Relaxed structures: VAl3O6

In VAl3O6, every V atom was replaced by Ti, Cr or Mn. Each began in the structure of VAl3O6, and the atoms and the lattice relaxed within its symmetry.

MnAl3O6 (R3), spin-polarized, unstable to distortion according to a learned potential, relaxed in PBE (VASP):
{"group": "R3", "cell": {"a": 4.885, "c": 13.284}, "sites": [["Al", "3a", 0, 0, 0.3498], ["Al", "3a", 0, 0, 0.6483], ["Al", "3a", 0, 0, 0.8522], ["Mn", "3a", 0, 0, 0.145], ["O", "9b", 0.0232, 0.3515, 0.9194], ["O", "9b", 0.0452, 0.6859, 0.4156]]}
